Relaxed structures: Rb3ClBr2

In Rb3ClBr2, a fraction x of the Br atoms was replaced by I. Every composition used one cell of 12 atoms with 4 of these sites, and the atoms and the lattice relaxed.

Rb3ClBr2 (Immm), relaxed in r2SCAN (our DFT code):
{"group": "Immm", "cell": {"a": 4.818, "b": 6.834, "c": 14.478}, "sites": [["Br", "4j", 0, 0.5, 0.3315], ["Cl", "2d", 0, 0.5, 0], ["Rb", "2a", 0, 0, 0], ["Rb", "4i", 0, 0, 0.3409]]}

Rb3ClBr2 (Immm), relaxed in MS1 (VASP):
{"group": "Immm", "cell": {"a": 4.874, "b": 6.915, "c": 14.651}, "sites": [["Br", "4j", 0, 0.5, 0.3319], ["Cl", "2d", 0, 0.5, 0], ["Rb", "2a", 0, 0, 0], ["Rb", "4i", 0, 0, 0.3407]]}

Rb3ClBr2 (Immm), relaxed in r2SCAN+D3(BJ)-ATM (our DFT code):
{"group": "Immm", "cell": {"a": 4.784, "b": 6.785, "c": 14.375}, "sites": [["Br", "4j", 0, 0.5, 0.3313], ["Cl", "2d", 0, 0.5, 0], ["Rb", "2a", 0, 0, 0], ["Rb", "4i", 0, 0, 0.341]]}

Rb6Cl2IBr3 (C2), relaxed in PBEsol (our DFT code):
{"group": "C2", "cell": {"a": 8.369, "b": 14.491, "c": 8.363, "beta": 109.84}, "sites": [["Br", "2a", 0, 0.0819, 0], ["Br", "2b", 0, 0.579, 0.5], ["Br", "2b", 0, 0.918, 0.5], ["Cl", "2a", 0, 0.7495, 0], ["Cl", "2b", 0, 0.2521, 0.5], ["I", "2a", 0, 0.4196, 0], ["Rb", "4c", 0.2416, 0.9091, 0.256], ["Rb", "4c", 0.2422, 0.7445, 0.7463], ["Rb", "4c", 0.2422, 0.0963, 0.7442]]}

Rb3ClIBr (Imm2), relaxed in r2SCAN (our DFT code):
{"group": "Imm2", "cell": {"a": 4.912, "b": 7.047, "c": 14.831}, "sites": [["Br", "2b", 0, 0.5, 0.6705], ["Cl", "2b", 0, 0.5, 0.9986], ["I", "2b", 0, 0.5, 0.3308], ["Rb", "2a", 0, 0, 0.0108], ["Rb", "2a", 0, 0, 0.3411], ["Rb", "2a", 0, 0, 0.6483]]}

Rb3ClIBr (Imm2), relaxed in PBEsol (our DFT code):
{"group": "Imm2", "cell": {"a": 4.841, "b": 6.962, "c": 14.668}, "sites": [["Br", "2b", 0, 0.5, 0.6704], ["Cl", "2b", 0, 0.5, 0.9987], ["I", "2b", 0, 0.5, 0.3307], ["Rb", "2a", 0, 0, 0.0106], ["Rb", "2a", 0, 0, 0.3411], ["Rb", "2a", 0, 0, 0.6485]]}

Rb3ClIBr (started in Imm2), relaxed in MS1 (VASP):
{"group": "C2", "cell": {"a": 8.696, "b": 15.021, "c": 4.969, "beta": 124.84}, "sites": [["Br", "2b", 0, 0.8304, 0.5], ["Cl", "2b", 0, 0.5009, 0.5], ["I", "2b", 0, 0.1688, 0.5], ["Rb", "2a", 0, 0.3514, 0], ["Rb", "2a", 0, 0.6591, 0], ["Rb", "2a", 0, 0.9894, 0]]}

Rb3ClIBr (Imm2), relaxed in r2SCAN+D3(BJ)-ATM (our DFT code):
{"group": "Imm2", "cell": {"a": 4.877, "b": 6.992, "c": 14.717}, "sites": [["Br", "2b", 0, 0.5, 0.671], ["Cl", "2b", 0, 0.5, 0.9982], ["I", "2b", 0, 0.5, 0.3306], ["Rb", "2a", 0, 0, 0.0109], ["Rb", "2a", 0, 0, 0.3413], ["Rb", "2a", 0, 0, 0.6481]]}

Rb6Cl2I3Br (C2), relaxed in PBEsol (our DFT code):
{"group": "C2", "cell": {"a": 8.564, "b": 14.846, "c": 8.555, "beta": 110.27}, "sites": [["Br", "2a", 0, 0.081, 0], ["Cl", "2a", 0, 0.7494, 0], ["Cl", "2b", 0, 0.2513, 0.5], ["I", "2a", 0, 0.4223, 0], ["I", "2b", 0, 0.5768, 0.5], ["I", "2b", 0, 0.9195, 0.5], ["Rb", "4c", 0.2414, 0.9033, 0.2424], ["Rb", "4c", 0.2415, 0.2449, 0.2478], ["Rb", "4c", 0.2419, 0.1016, 0.7561]]}

Rb3ClI2 (Immm), relaxed in r2SCAN (our DFT code):
{"group": "Immm", "cell": {"a": 5.007, "b": 7.202, "c": 15.204}, "sites": [["Cl", "2d", 0, 0.5, 0], ["I", "4j", 0, 0.5, 0.328], ["Rb", "2a", 0, 0, 0], ["Rb", "4i", 0, 0, 0.352]]}

Rb3ClI2 (Immm), relaxed in PBEsol (our DFT code):
{"group": "Immm", "cell": {"a": 4.927, "b": 7.106, "c": 15.033}, "sites": [["Cl", "2d", 0, 0.5, 0], ["I", "4j", 0, 0.5, 0.3278], ["Rb", "2a", 0, 0, 0], ["Rb", "4i", 0, 0, 0.3519]]}

Rb3ClI2 (Immm), relaxed in MS1 (VASP):
{"group": "Immm", "cell": {"a": 5.067, "b": 7.299, "c": 15.405}, "sites": [["Cl", "2d", 0, 0.5, 0], ["I", "4j", 0, 0.5, 0.3289], ["Rb", "2a", 0, 0, 0], ["Rb", "4i", 0, 0, 0.3516]]}

Rb3ClI2 (Immm), relaxed in r2SCAN+D3(BJ)-ATM (our DFT code):
{"group": "Immm", "cell": {"a": 4.969, "b": 7.141, "c": 15.083}, "sites": [["Cl", "2d", 0, 0.5, 0], ["I", "4j", 0, 0.5, 0.3274], ["Rb", "2a", 0, 0, 0], ["Rb", "4i", 0, 0, 0.3524]]}
